Relaxed structures: YPd4Al3

In YPd4Al3, one Al atom in 12 (7-fold site) was replaced by Ga or Ge. All runs used one cell of 32 atoms, in which the atoms and the lattice relaxed.

YPd4Al3 (R-3m), relaxed in HSE06:
{"group": "R-3m", "cell": {"a": 4.286, "c": 25.202}, "sites": [["Al", "3b", 0, 0, 0.5], ["Al", "6c", 0, 0, 0.2415], ["Pd", "6c", 0, 0, 0.1339], ["Pd", "6c", 0, 0, 0.4029], ["Y", "3a", 0, 0, 0]]}

Ga substituting for Al (7-fold site) in YPd4Al3 (R-3m), 1 in 12, relaxed in r2SCAN:
{"group": "R3m", "cell": {"a": 8.565, "c": 25.205}, "sites": [["Al", "3a", 0, 0, 0.5002], ["Al", "3a", 0, 0, 0.7586], ["Al", "9b", 0.0001, 0.5001, 0.4996], ["Al", "9b", 0.0003, 0.5002, 0.2412], ["Al", "9b", 0.0004, 0.5002, 0.7588], ["Ga", "3a", 0, 0, 0.2462], ["Pd", "3a", 0, 0, 0.1341], ["Pd", "3a", 0, 0, 0.4028], ["Pd", "3a", 0, 0, 0.5976], ["Pd", "3a", 0, 0, 0.8662], ["Pd", "9b", 0.0019, 0.5009, 0.5971], ["Pd", "9b", 0.1667, 0.3334, 0.7355], ["Pd", "9b", 0.1669, 0.3337, 0.4669], ["Pd", "9b", 0.167, 0.3339, 0.1991], ["Y", "3a", 0, 0, 0.9996], ["Y", "9b", 0.1667, 0.3335, 0.3333]]}

Ga substituting for Al (7-fold site) in YPd4Al3 (R-3m), 1 in 12, relaxed in PBEsol:
{"group": "R3m", "cell": {"a": 8.545, "c": 24.841}, "sites": [["Al", "3a", 0, 0, 0.0005], ["Al", "3a", 0, 0, 0.2571], ["Al", "9b", 0.0004, 0.5002, 0.2575], ["Al", "9b", 0.0004, 0.5002, 0.7425], ["Al", "9b", 0.1667, 0.3334, 0.333], ["Ga", "3a", 0, 0, 0.7469], ["Pd", "3a", 0, 0, 0.099], ["Pd", "3a", 0, 0, 0.3667], ["Pd", "3a", 0, 0, 0.6333], ["Pd", "3a", 0, 0, 0.902], ["Pd", "9b", 0.0001, 0.5, 0.9011], ["Pd", "9b", 0.0019, 0.5009, 0.0982], ["Pd", "9b", 0.1668, 0.3337, 0.9664], ["Pd", "9b", 0.1669, 0.3338, 0.6998], ["Y", "3a", 0, 0, 0.4997], ["Y", "9b", 0.0009, 0.5005, 0.5]]}

Ga substituting for Al (7-fold site) in YPd4Al3 (R-3m), 1 in 12, relaxed in HSE06:
{"group": "R3m", "cell": {"a": 8.579, "c": 25.161}, "sites": [["Al", "3a", 0, 0, 0.7417], ["Al", "3a", 0, 0, 0.9999], ["Al", "9b", 0.0003, 0.5001, 0.0002], ["Al", "9b", 0.1668, 0.3335, 0.0749], ["Al", "9b", 0.1668, 0.3336, 0.5919], ["Ga", "3a", 0, 0, 0.2539], ["Pd", "3a", 0, 0, 0.0971], ["Pd", "3a", 0, 0, 0.3662], ["Pd", "3a", 0, 0, 0.6338], ["Pd", "3a", 0, 0, 0.9028], ["Pd", "9b", 0, 0.5, 0.0975], ["Pd", "9b", 0.0006, 0.5003, 0.3664], ["Pd", "9b", 0.001, 0.5005, 0.6343], ["Pd", "9b", 0.1678, 0.3357, 0.2363], ["Y", "3a", 0, 0, 0.5003], ["Y", "9b", 0.0004, 0.5002, 0.5]]}

Ge substituting for Al (7-fold site) in YPd4Al3 (R-3m), 1 in 12, relaxed in r2SCAN:
{"group": "R3m", "cell": {"a": 8.542, "c": 25.468}, "sites": [["Al", "3a", 0, 0, 0.0057], ["Al", "3a", 0, 0, 0.7376], ["Al", "9b", 0.0007, 0.5003, 0.7416], ["Al", "9b", 0.0008, 0.5004, 0.261], ["Al", "9b", 0.0039, 0.5019, 0.0004], ["Ge", "3a", 0, 0, 0.2127], ["Pd", "3a", 0, 0, 0.1043], ["Pd", "3a", 0, 0, 0.3686], ["Pd", "3a", 0, 0, 0.631], ["Pd", "3a", 0, 0, 0.9077], ["Pd", "9b", 0.0005, 0.5003, 0.0976], ["Pd", "9b", 0.0021, 0.501, 0.3679], ["Pd", "9b", 0.0045, 0.5023, 0.6372], ["Pd", "9b", 0.0088, 0.5044, 0.9048], ["Y", "3a", 0, 0, 0.5023], ["Y", "9b", 0.029, 0.5145, 0.4996]]}

Ge substituting for Al (7-fold site) in YPd4Al3 (R-3m), 1 in 12, relaxed in PBEsol:
{"group": "R3m", "cell": {"a": 8.522, "c": 25.084}, "sites": [["Al", "3a", 0, 0, 0.2386], ["Al", "3a", 0, 0, 0.5057], ["Al", "9b", 0.0011, 0.5005, 0.7597], ["Al", "9b", 0.0014, 0.5007, 0.2431], ["Al", "9b", 0.0051, 0.5025, 0.5001], ["Ge", "3a", 0, 0, 0.7155], ["Pd", "3a", 0, 0, 0.131], ["Pd", "3a", 0, 0, 0.4069], ["Pd", "3a", 0, 0, 0.6054], ["Pd", "3a", 0, 0, 0.8692], ["Pd", "9b", 0.0002, 0.5001, 0.5983], ["Pd", "9b", 0.0016, 0.5008, 0.8681], ["Pd", "9b", 0.0036, 0.5018, 0.1362], ["Pd", "9b", 0.0064, 0.5032, 0.4034], ["Y", "3a", 0, 0, 0.0018], ["Y", "9b", 0.0276, 0.5138, 0.9998]]}

Ge substituting for Al (7-fold site) in YPd4Al3 (R-3m), 1 in 12, relaxed in HSE06:
{"group": "R3m", "cell": {"a": 8.554, "c": 25.398}, "sites": [["Al", "3a", 0, 0, 0.4938], ["Al", "3a", 0, 0, 0.7622], ["Al", "9b", 0.1668, 0.3336, 0.5724], ["Al", "9b", 0.167, 0.334, 0.0912], ["Al", "9b", 0.169, 0.338, 0.8334], ["Ge", "3a", 0, 0, 0.2844], ["Pd", "3a", 0, 0, 0.1316], ["Pd", "3a", 0, 0, 0.3954], ["Pd", "3a", 0, 0, 0.5918], ["Pd", "3a", 0, 0, 0.8697], ["Pd", "9b", 0.1668, 0.3336, 0.7363], ["Pd", "9b", 0.168, 0.336, 0.4656], ["Pd", "9b", 0.169, 0.338, 0.1961], ["Pd", "9b", 0.1702, 0.3404, 0.929], ["Y", "3a", 0, 0, 0.9981], ["Y", "9b", 0.1806, 0.3612, 0.3336]]}
